Relaxed structures: LiFeO3

In LiFeO3, one Fe atom in 6 (site 2 of 2) was replaced by Mn, Co or Ru. All runs used one cell of 30 atoms, in which the atoms and the lattice relaxed.

Mn substituting for Fe (site 2 of 2) in LiFeO3 (P1), 1 in 6, spin-polarized, not the ground state, relaxed in r2SCAN:
30
Lattice="3.5539 -1.4833 4.8122 -3.5193 2.7633 4.731 -3.6711 -5.7024 4.726" pbc="T T T"
O -0.912 -0.865 1.538
Fe -1.806 0.34 2.537
Fe 0.597 -1.103 2.683
O -0.128 -2.5 3.636
O -2.387 1.731 3.598
O 2.02 -0.955 3.667
O -0.385 0.106 3.679
Li -3.666 -5.669 4.78
Li -1.21 -1.364 4.849
Li -3.559 -2.915 5.1
Li 1.219 -2.849 5.129
Li -1.075 1.299 5.148
O -2.168 -5.644 6.31
O -4.769 -3.971 6.306
O -2.133 -2.337 6.298
O -4.532 -1.354 6.257
O 0.242 -1.345 6.322
O -0.03 -3.955 6.352
O -2.348 0.252 6.352
Mn -0.68 -5.274 7.291
Fe -5.419 -2.59 7.303
Fe -3.064 -1.112 7.301
Fe -0.662 -2.514 7.423
O -3.943 -2.378 8.332
O 0.648 -5.656 8.446
O -1.297 -3.92 8.398
O 0.836 -2.399 8.388
O -1.597 -1.332 8.43
Li -2.421 -2.855 9.564
O -3.304 -3.823 11.011

Mn substituting for Fe (site 2 of 2) in LiFeO3 (P1), 1 in 6, spin-polarized, not the ground state, relaxed in PBEsol:
30
Lattice="3.5317 -1.4769 4.7984 -3.5311 2.7616 4.7454 -3.6871 -5.6956 4.7356" pbc="T T T"
O -0.919 -0.86 1.545
Fe -1.819 0.358 2.532
Fe 0.575 -1.086 2.692
O -0.142 -2.496 3.629
O -2.719 -0.907 3.582
O -2.391 1.73 3.606
O 2.011 -0.95 3.661
O -0.388 0.114 3.68
Li -3.679 -5.685 4.78
Li -1.23 -1.385 4.837
Li -3.578 -2.936 5.122
Li 1.194 -2.87 5.136
Li -1.092 1.276 5.164
O -2.189 -5.637 6.315
O -4.79 -3.961 6.326
O -2.16 -2.329 6.305
O -4.558 -1.345 6.268
O 0.209 -1.329 6.316
O -0.059 -3.936 6.358
O -2.372 0.261 6.364
Mn -0.723 -5.257 7.285
Fe -5.443 -2.565 7.334
Fe -3.083 -1.099 7.3
Fe -0.687 -2.503 7.426
O -3.96 -2.37 8.341
O 0.623 -5.643 8.433
O -1.322 -3.918 8.397
O -1.616 -1.32 8.431
Li -2.452 -2.861 9.567
O -3.348 -3.809 11.026

Co substituting for Fe (site 2 of 2) in LiFeO3 (P1), 1 in 6, spin-polarized, not the ground state, relaxed in r2SCAN:
30
Lattice="3.5945 -1.4789 4.8329 -3.4737 2.7205 4.6765 -3.6441 -5.6815 4.6957" pbc="T T T"
O -0.881 -0.884 1.521
Fe -1.794 0.337 2.512
Fe 0.601 -1.109 2.659
O -0.091 -2.484 3.643
O 2.054 -0.963 3.638
O -2.375 1.702 3.579
O -0.359 0.108 3.65
Li -3.65 -5.571 4.768
Li -1.172 -1.333 4.852
Li -3.496 -2.881 5.037
Li 1.279 -2.852 5.134
O -4.736 -3.98 6.239
O -4.464 -1.373 6.201
O -2.145 -5.577 6.278
O -2.067 -2.38 6.265
O 0.311 -1.373 6.299
O -2.27 0.205 6.288
O 0.023 -3.986 6.356
Co -0.697 -5.323 7.308
Fe -5.372 -2.579 7.255
Fe -2.991 -1.151 7.255
Fe -0.585 -2.552 7.385
O -3.892 -2.408 8.284
O 0.735 -5.588 8.433
O -1.242 -3.953 8.371
O 0.899 -2.436 8.37
O -1.541 -1.372 8.394
Li -2.357 -2.818 9.577
Li -4.655 -4.35 9.777
O -3.225 -3.858 10.994

Co substituting for Fe (site 2 of 2) in LiFeO3 (P1), 1 in 6, spin-polarized, not the ground state, relaxed in PBEsol:
30
Lattice="3.5795 -1.4776 4.8186 -3.4791 2.7139 4.6762 -3.6622 -5.6938 4.7012" pbc="T T T"
O -0.885 -0.884 1.526
Fe -1.809 0.341 2.515
Fe 0.6 -1.098 2.644
O -0.087 -2.482 3.636
O 2.061 -0.941 3.62
O -0.37 0.102 3.642
O -2.38 1.702 3.57
Li -3.66 -5.579 4.784
Li -1.182 -1.364 4.832
Li -3.512 -2.897 5.045
Li -1.034 1.305 5.087
Li 1.257 -2.889 5.15
O -4.759 -3.992 6.24
O -4.483 -1.38 6.2
O -2.183 -5.59 6.275
O -2.087 -2.382 6.263
O 0.292 -1.382 6.296
O -2.288 0.201 6.288
O -0.001 -3.993 6.358
Co -0.715 -5.339 7.307
Fe -5.384 -2.59 7.253
Fe -3.012 -1.155 7.251
Fe -0.611 -2.563 7.384
O -3.906 -2.416 8.279
O 0.719 -5.595 8.422
O -1.271 -3.952 8.354
O 0.881 -2.429 8.361
O -1.559 -1.378 8.387
Li -2.39 -2.84 9.56
O -3.259 -3.876 10.993

Ru substituting for Fe (site 2 of 2) in LiFeO3 (P1), 1 in 6, spin-polarized, not the ground state, relaxed in r2SCAN:
30
Lattice="3.5935 -1.4672 4.8229 -3.5078 2.8053 4.7239 -3.6973 -5.7718 4.6796" pbc="T T T"
O -0.931 -0.872 1.516
Fe -1.809 0.368 2.533
Fe 0.522 -1.175 2.647
O -0.164 -2.53 3.622
O -2.355 1.752 3.589
O 1.993 -0.988 3.667
O -0.383 0.085 3.652
Li -1.235 -1.347 4.821
Li -3.508 -2.979 5.116
Li 1.223 -2.815 5.109
Li -0.978 1.296 5.117
O -2.192 -5.749 6.217
O -4.518 -1.383 6.234
O -4.757 -4.015 6.263
O 0 -3.897 6.336
O -2.106 -2.329 6.285
O 0.271 -1.279 6.314
O -2.364 0.266 6.33
Ru -0.771 -5.327 7.308
Fe -5.385 -2.633 7.257
Fe -3.054 -1.125 7.294
Fe -0.614 -2.449 7.38
O -3.92 -2.408 8.306
O -1.257 -3.891 8.414
O 0.866 -2.352 8.375
O -1.583 -1.29 8.403
O 0.683 -5.743 8.452
Li 0.051 1.293 9.543
Li -2.357 -2.76 9.607
O -3.254 -3.857 10.983

Ru substituting for Fe (site 2 of 2) in LiFeO3 (P1), 1 in 6, spin-polarized, not the ground state, relaxed in PBEsol (doubtful):
30
Lattice="3.5957 -1.4724 4.7852 -3.5697 2.796 4.7256 -3.7385 -5.7359 4.6891" pbc="T T T"
O -0.975 -0.886 1.517
Fe -1.859 0.363 2.547
Fe 0.491 -1.131 2.6
O -2.873 -4.216 3.635
O -0.141 -2.512 3.605
O 2.006 -0.948 3.6
O -0.421 0.088 3.643
O -2.376 1.758 3.613
Li -1.266 -1.407 4.767
Li -3.576 2.748 4.752
Li 1.18 -2.848 5.102
Li -1.041 1.227 5.135
Li -3.568 -2.981 5.15
O -4.578 -1.36 6.241
O -2.321 -5.642 6.261
O -4.849 -3.981 6.274
O -0.073 -3.886 6.338
O -2.164 -2.297 6.264
O 0.23 -1.281 6.281
O -2.432 0.287 6.301
Ru -0.772 -5.356 7.295
Fe -5.431 -2.601 7.301
Fe -3.102 -1.099 7.27
Fe -0.67 -2.448 7.352
O -1.306 -3.88 8.349
O -3.958 -2.395 8.302
O 0.831 -2.329 8.346
O -1.63 -1.286 8.385
Li -2.394 -2.797 9.55
O -3.331 -3.807 10.978
